Relaxed structures: Cu4Ag2PdIn3Sn2

A uniaxial stress strained Cu4Ag2PdIn3Sn2 along [001]. Positive strain is tensile. Indices refer to the conventional cell of the ordered crystal (Pm). The atoms and the rest of the lattice relaxed, so that the only stress is the imposed one.

Cu4Ag2PdIn3Sn2 (Pm), relaxed in r2SCAN:
{"group": "Pm", "cell": {"a": 7.616, "b": 4.362, "c": 14.28, "beta": 100.31}, "sites": [["Ag", "1a", 0.187, 0, 0.5595], ["Ag", "1a", 0.4391, 0, 0.3232], ["Ag", "1b", 0.0618, 0.5, 0.679], ["Ag", "1b", 0.6888, 0.5, 0.5603], ["Cu", "1a", 0.0029, 0, 0.0091], ["Cu", "1a", 0.2498, 0, 0.7435], ["Cu", "1a", 0.5046, 0, 0.509], ["Cu", "1a", 0.7449, 0, 0.2511], ["Cu", "1b", 0.2506, 0.5, 0.252], ["Cu", "1b", 0.5011, 0.5, 0.0022], ["Cu", "1b", 0.7499, 0.5, 0.7428], ["Cu", "1b", 0.9979, 0.5, 0.4967], ["In", "1a", 0.3065, 0, 0.9296], ["In", "1a", 0.8152, 0, 0.439], ["In", "1a", 0.9276, 0, 0.7865], ["In", "1b", 0.3111, 0.5, 0.4427], ["In", "1b", 0.4343, 0.5, 0.7835], ["In", "1b", 0.8135, 0.5, 0.9304], ["Pd", "1a", 0.5637, 0, 0.6887], ["Pd", "1b", 0.9363, 0.5, 0.3139], ["Sn", "1a", 0.0649, 0, 0.22], ["Sn", "1a", 0.6863, 0, 0.0614], ["Sn", "1b", 0.1897, 0.5, 0.0635], ["Sn", "1b", 0.5727, 0.5, 0.2124]]}

Cu4Ag2PdIn3Sn2 (Pm), relaxed in PBEsol:
{"group": "Pm", "cell": {"a": 7.573, "b": 4.336, "c": 14.142, "beta": 100.32}, "sites": [["Ag", "1a", 0.1863, 0, 0.5585], ["Ag", "1a", 0.4391, 0, 0.3227], ["Ag", "1b", 0.062, 0.5, 0.6796], ["Ag", "1b", 0.6882, 0.5, 0.5595], ["Cu", "1a", 0.0026, 0, 0.0084], ["Cu", "1a", 0.2494, 0, 0.7422], ["Cu", "1a", 0.504, 0, 0.5087], ["Cu", "1a", 0.7459, 0, 0.2525], ["Cu", "1b", 0.2512, 0.5, 0.2532], ["Cu", "1b", 0.5007, 0.5, 0.0021], ["Cu", "1b", 0.7499, 0.5, 0.7418], ["Cu", "1b", 0.9981, 0.5, 0.4974], ["In", "1a", 0.3066, 0, 0.9287], ["In", "1a", 0.815, 0, 0.4409], ["In", "1a", 0.9277, 0, 0.7857], ["In", "1b", 0.312, 0.5, 0.4441], ["In", "1b", 0.4339, 0.5, 0.7827], ["In", "1b", 0.8126, 0.5, 0.9296], ["Pd", "1a", 0.564, 0, 0.6883], ["Pd", "1b", 0.9366, 0.5, 0.3144], ["Sn", "1a", 0.0657, 0, 0.2203], ["Sn", "1a", 0.6863, 0, 0.0618], ["Sn", "1b", 0.1892, 0.5, 0.0638], ["Sn", "1b", 0.5731, 0.5, 0.2131]]}

Cu4Ag2PdIn3Sn2 (Pm), +1% uniaxial strain along [001], relaxed in r2SCAN:
{"group": "Pm", "cell": {"a": 7.591, "b": 4.344, "c": 14.422, "beta": 100.41}, "sites": [["Ag", "1a", 0.1891, 0, 0.5609], ["Ag", "1a", 0.4402, 0, 0.3237], ["Ag", "1b", 0.0604, 0.5, 0.678], ["Ag", "1b", 0.6899, 0.5, 0.5611], ["Cu", "1a", 0.0024, 0, 0.0084], ["Cu", "1a", 0.2491, 0, 0.7439], ["Cu", "1a", 0.5053, 0, 0.5085], ["Cu", "1a", 0.7453, 0, 0.2513], ["Cu", "1b", 0.251, 0.5, 0.2519], ["Cu", "1b", 0.5009, 0.5, 0.002], ["Cu", "1b", 0.7489, 0.5, 0.7424], ["Cu", "1b", 0.9987, 0.5, 0.4968], ["In", "1a", 0.3056, 0, 0.9293], ["In", "1a", 0.8158, 0, 0.4377], ["In", "1a", 0.9275, 0, 0.7878], ["In", "1b", 0.3105, 0.5, 0.4412], ["In", "1b", 0.4346, 0.5, 0.7852], ["In", "1b", 0.8125, 0.5, 0.9298], ["Pd", "1a", 0.5617, 0, 0.6876], ["Pd", "1b", 0.9376, 0.5, 0.3148], ["Sn", "1a", 0.0647, 0, 0.2192], ["Sn", "1a", 0.6866, 0, 0.0624], ["Sn", "1b", 0.1895, 0.5, 0.0645], ["Sn", "1b", 0.5724, 0.5, 0.2116]]}

Cu4Ag2PdIn3Sn2 (Pm), +1% uniaxial strain along [001], relaxed in PBEsol:
{"group": "Pm", "cell": {"a": 7.546, "b": 4.319, "c": 14.277, "beta": 100.39}, "sites": [["Ag", "1a", 0.1882, 0, 0.5599], ["Ag", "1a", 0.4402, 0, 0.3234], ["Ag", "1b", 0.0606, 0.5, 0.6785], ["Ag", "1b", 0.6893, 0.5, 0.5605], ["Cu", "1a", 0.0022, 0, 0.0079], ["Cu", "1a", 0.2487, 0, 0.7425], ["Cu", "1a", 0.5048, 0, 0.5083], ["Cu", "1a", 0.7462, 0, 0.2526], ["Cu", "1b", 0.2516, 0.5, 0.2531], ["Cu", "1b", 0.5006, 0.5, 0.0018], ["Cu", "1b", 0.7489, 0.5, 0.7416], ["Cu", "1b", 0.9988, 0.5, 0.4974], ["In", "1a", 0.3056, 0, 0.9283], ["In", "1a", 0.8155, 0, 0.4396], ["In", "1a", 0.9275, 0, 0.7867], ["In", "1b", 0.3115, 0.5, 0.4427], ["In", "1b", 0.434, 0.5, 0.7841], ["In", "1b", 0.8119, 0.5, 0.929], ["Pd", "1a", 0.5622, 0, 0.6872], ["Pd", "1b", 0.9377, 0.5, 0.3152], ["Sn", "1a", 0.0656, 0, 0.2197], ["Sn", "1a", 0.6865, 0, 0.0627], ["Sn", "1b", 0.1892, 0.5, 0.0648], ["Sn", "1b", 0.5728, 0.5, 0.2124]]}

Cu4Ag2PdIn3Sn2 (Pm), +2% uniaxial strain along [001], relaxed in r2SCAN:
{"group": "Pm", "cell": {"a": 7.569, "b": 4.33, "c": 14.565, "beta": 100.63}, "sites": [["Ag", "1a", 0.1908, 0, 0.5622], ["Ag", "1a", 0.4413, 0, 0.3243], ["Ag", "1b", 0.059, 0.5, 0.6773], ["Ag", "1b", 0.6906, 0.5, 0.5618], ["Cu", "1a", 0.0023, 0, 0.0078], ["Cu", "1a", 0.2482, 0, 0.7442], ["Cu", "1a", 0.5056, 0, 0.508], ["Cu", "1a", 0.7457, 0, 0.2515], ["Cu", "1b", 0.2513, 0.5, 0.2516], ["Cu", "1b", 0.5012, 0.5, 0.0021], ["Cu", "1b", 0.7478, 0.5, 0.742], ["Cu", "1b", 0.9993, 0.5, 0.497], ["In", "1a", 0.305, 0, 0.929], ["In", "1a", 0.8161, 0, 0.4367], ["In", "1a", 0.9272, 0, 0.7887], ["In", "1b", 0.3095, 0.5, 0.4398], ["In", "1b", 0.4347, 0.5, 0.7862], ["In", "1b", 0.8115, 0.5, 0.9293], ["Pd", "1a", 0.5598, 0, 0.6867], ["Pd", "1b", 0.9389, 0.5, 0.3157], ["Sn", "1a", 0.0646, 0, 0.2188], ["Sn", "1a", 0.6877, 0, 0.0633], ["Sn", "1b", 0.1898, 0.5, 0.0651], ["Sn", "1b", 0.572, 0.5, 0.2109]]}

Cu4Ag2PdIn3Sn2 (Pm), +2% uniaxial strain along [001], relaxed in PBEsol:
{"group": "Pm", "cell": {"a": 7.521, "b": 4.304, "c": 14.418, "beta": 100.51}, "sites": [["Ag", "1a", 0.1899, 0, 0.5613], ["Ag", "1a", 0.441, 0, 0.3239], ["Ag", "1b", 0.0597, 0.5, 0.6777], ["Ag", "1b", 0.6899, 0.5, 0.5613], ["Cu", "1a", 0.0021, 0, 0.0073], ["Cu", "1a", 0.2482, 0, 0.7428], ["Cu", "1a", 0.5052, 0, 0.5078], ["Cu", "1a", 0.7463, 0, 0.2527], ["Cu", "1b", 0.2517, 0.5, 0.2528], ["Cu", "1b", 0.5007, 0.5, 0.0016], ["Cu", "1b", 0.7481, 0.5, 0.7413], ["Cu", "1b", 0.9993, 0.5, 0.4977], ["In", "1a", 0.305, 0, 0.9281], ["In", "1a", 0.8158, 0, 0.4383], ["In", "1a", 0.9275, 0, 0.7879], ["In", "1b", 0.3105, 0.5, 0.4411], ["In", "1b", 0.4344, 0.5, 0.7856], ["In", "1b", 0.8113, 0.5, 0.9285], ["Pd", "1a", 0.5607, 0, 0.6862], ["Pd", "1b", 0.9386, 0.5, 0.3161], ["Sn", "1a", 0.0652, 0, 0.219], ["Sn", "1a", 0.6873, 0, 0.0636], ["Sn", "1b", 0.1896, 0.5, 0.0655], ["Sn", "1b", 0.5723, 0.5, 0.2117]]}

Cu4Ag2PdIn3Sn2 (Pm), +3% uniaxial strain along [001], relaxed in r2SCAN:
{"group": "Pm", "cell": {"a": 7.551, "b": 4.318, "c": 14.708, "beta": 100.89}, "sites": [["Ag", "1a", 0.1921, 0, 0.5634], ["Ag", "1a", 0.4424, 0, 0.3248], ["Ag", "1b", 0.0578, 0.5, 0.6767], ["Ag", "1b", 0.691, 0.5, 0.5625], ["Cu", "1a", 0.0024, 0, 0.0073], ["Cu", "1a", 0.2474, 0, 0.7444], ["Cu", "1a", 0.5056, 0, 0.5076], ["Cu", "1a", 0.746, 0, 0.2517], ["Cu", "1b", 0.2515, 0.5, 0.2512], ["Cu", "1b", 0.5016, 0.5, 0.0025], ["Cu", "1b", 0.747, 0.5, 0.7416], ["Cu", "1b", 0.9998, 0.5, 0.4974], ["In", "1a", 0.3048, 0, 0.9288], ["In", "1a", 0.8163, 0, 0.4359], ["In", "1a", 0.927, 0, 0.7896], ["In", "1b", 0.3083, 0.5, 0.4385], ["In", "1b", 0.4348, 0.5, 0.7868], ["In", "1b", 0.8106, 0.5, 0.9288], ["Pd", "1a", 0.5583, 0, 0.6859], ["Pd", "1b", 0.9402, 0.5, 0.3166], ["Sn", "1a", 0.0643, 0, 0.2185], ["Sn", "1a", 0.689, 0, 0.064], ["Sn", "1b", 0.1902, 0.5, 0.0655], ["Sn", "1b", 0.5716, 0.5, 0.2101]]}

Cu4Ag2PdIn3Sn2 (Pm), +3% uniaxial strain along [001], relaxed in PBEsol:
{"group": "Pm", "cell": {"a": 7.5, "b": 4.292, "c": 14.559, "beta": 100.75}, "sites": [["Ag", "1a", 0.1913, 0, 0.5625], ["Ag", "1a", 0.4419, 0, 0.3245], ["Ag", "1b", 0.0585, 0.5, 0.6771], ["Ag", "1b", 0.6904, 0.5, 0.5621], ["Cu", "1a", 0.0021, 0, 0.0068], ["Cu", "1a", 0.2476, 0, 0.743], ["Cu", "1a", 0.5053, 0, 0.5075], ["Cu", "1a", 0.7465, 0, 0.2529], ["Cu", "1b", 0.2519, 0.5, 0.2525], ["Cu", "1b", 0.501, 0.5, 0.0018], ["Cu", "1b", 0.7474, 0.5, 0.7409], ["Cu", "1b", 0.9997, 0.5, 0.498], ["In", "1a", 0.3047, 0, 0.9278], ["In", "1a", 0.8159, 0, 0.4374], ["In", "1a", 0.9274, 0, 0.7888], ["In", "1b", 0.3094, 0.5, 0.4398], ["In", "1b", 0.4346, 0.5, 0.7865], ["In", "1b", 0.8105, 0.5, 0.928], ["Pd", "1a", 0.5592, 0, 0.6854], ["Pd", "1b", 0.9398, 0.5, 0.317], ["Sn", "1a", 0.0648, 0, 0.2185], ["Sn", "1a", 0.6884, 0, 0.0643], ["Sn", "1b", 0.1901, 0.5, 0.066], ["Sn", "1b", 0.5719, 0.5, 0.2109]]}

Cu4Ag2PdIn3Sn2 (Pm), +3% uniaxial strain along [001], other dimensions held, relaxed in r2SCAN:
{"group": "Pm", "cell": {"a": 7.623, "b": 4.362, "c": 14.707, "beta": 100.57}, "sites": [["Ag", "1a", 0.1908, 0, 0.5626], ["Ag", "1a", 0.441, 0, 0.3246], ["Ag", "1b", 0.0587, 0.5, 0.6763], ["Ag", "1b", 0.6902, 0.5, 0.5624], ["Cu", "1a", 0.003, 0, 0.0086], ["Cu", "1a", 0.2485, 0, 0.7444], ["Cu", "1a", 0.5052, 0, 0.5079], ["Cu", "1a", 0.7452, 0, 0.2516], ["Cu", "1b", 0.2506, 0.5, 0.2515], ["Cu", "1b", 0.502, 0.5, 0.0044], ["Cu", "1b", 0.7494, 0.5, 0.7423], ["Cu", "1b", 0.9987, 0.5, 0.4965], ["In", "1a", 0.3065, 0, 0.9292], ["In", "1a", 0.8159, 0, 0.4364], ["In", "1a", 0.9274, 0, 0.7872], ["In", "1b", 0.3089, 0.5, 0.4396], ["In", "1b", 0.4338, 0.5, 0.7813], ["In", "1b", 0.811, 0.5, 0.9294], ["Pd", "1a", 0.5612, 0, 0.6861], ["Pd", "1b", 0.9383, 0.5, 0.3159], ["Sn", "1a", 0.0646, 0, 0.2208], ["Sn", "1a", 0.6882, 0, 0.0636], ["Sn", "1b", 0.1891, 0.5, 0.065], ["Sn", "1b", 0.5721, 0.5, 0.2121]]}

Cu4Ag2PdIn3Sn2 (Pm), +3% uniaxial strain along [001], other dimensions held, relaxed in PBEsol:
{"group": "Pm", "cell": {"a": 7.581, "b": 4.337, "c": 14.559, "beta": 100.62}, "sites": [["Ag", "1a", 0.1904, 0, 0.5617], ["Ag", "1a", 0.4413, 0, 0.3243], ["Ag", "1b", 0.0588, 0.5, 0.6769], ["Ag", "1b", 0.6898, 0.5, 0.5616], ["Cu", "1a", 0.0027, 0, 0.0082], ["Cu", "1a", 0.248, 0, 0.7429], ["Cu", "1a", 0.505, 0, 0.5079], ["Cu", "1a", 0.7462, 0, 0.2529], ["Cu", "1b", 0.2515, 0.5, 0.2529], ["Cu", "1b", 0.5014, 0.5, 0.0035], ["Cu", "1b", 0.7486, 0.5, 0.7413], ["Cu", "1b", 0.9991, 0.5, 0.4973], ["In", "1a", 0.3057, 0, 0.9282], ["In", "1a", 0.8159, 0, 0.4383], ["In", "1a", 0.9269, 0, 0.7858], ["In", "1b", 0.31, 0.5, 0.441], ["In", "1b", 0.4332, 0.5, 0.7813], ["In", "1b", 0.8107, 0.5, 0.9285], ["Pd", "1a", 0.5609, 0, 0.6857], ["Pd", "1b", 0.9387, 0.5, 0.3164], ["Sn", "1a", 0.0654, 0, 0.2211], ["Sn", "1a", 0.6879, 0, 0.0639], ["Sn", "1b", 0.1893, 0.5, 0.0656], ["Sn", "1b", 0.5727, 0.5, 0.2128]]}
